Trigonal SbTaC2 from first principles

This crystal was derived from SbVC2 (R3m; itself made from SiC by substitution) by replacing V by Ta.

Structure relaxed by PBE+D3(BJ) in our DFT code. Also run on that structure: the hybrid HSE03 (our DFT code). Relaxed separately: r2SCAN+rVV10 (our DFT code).

Computing times, on virtual CPUs of a shared Intel Xeon (Granite Rapids) server
Method | k-points | One run
PBE+D3(BJ) (our DFT code) | 9×9×9 | 34 s on 1 CPU
r2SCAN+rVV10 (our DFT code) | 9×9×9 | 34 s on 1 CPU
HSE03 (our DFT code) | 5×5×5 | 2.1 min on 1 CPU
One run is the wall time to compute the 4-atom cell from scratch, at fixed geometry with those k-points, plus any analysis of its bands, orbitals and charges, which differs between methods.

A machine-learned potential finds that this structure, once disturbed, distorts and gains at least 38 meV per atom. The formation energy's elemental references include diamond-cubic C. In PBE+D3(BJ), the conduction edge lies off the points of symmetry and was only roughly located, which at times puts the electron mass 10% or more off.

Trigonal, R3m (No. 160, hexagonal axes), with a = 3.389 Å, c = 21.852 Å
C 3a (0, 0, 0.9743), 3a (0, 0, 0.5203)
Ta 3a (0, 0, 0.6162)
Sb 3a (0, 0, 0.1392)

Ta has 4 C at 2.03 to 2.10 Å; Sb has 3 C at 2.22 Å.

Band gap (eV): PBE+D3(BJ) gives 0.74, HSE03 gives 1.01, r2SCAN+rVV10 gives 0.97
Formation energy (eV/atom): PBE+D3(BJ) gives 0.602, r2SCAN+rVV10 gives 0.507
Volume per atom (Å³): PBE+D3(BJ) gives 18.11, r2SCAN+rVV10 gives 18.75
Mean static permittivity: PBE+D3(BJ) gives 14.9
Harmonic-mean electron mass (m_e): PBE+D3(BJ) gives 0.497, r2SCAN+rVV10 gives 0.478
Harmonic-mean hole mass (m_e): PBE+D3(BJ) gives 0.55, r2SCAN+rVV10 gives 0.62

In PBE+D3(BJ) the gap is indirect; the conduction edge is mainly Ta d. The machine-learned potential MACE-MPA-0+D3(BJ) has no result, as it relaxes the parent to another structure.

At 0 K, PBE+D3(BJ) finds it unstable against strain, though LDA in the program VASP finds no imaginary vibration at the zone centre. In PBE+D3(BJ) it is unstable against its elements.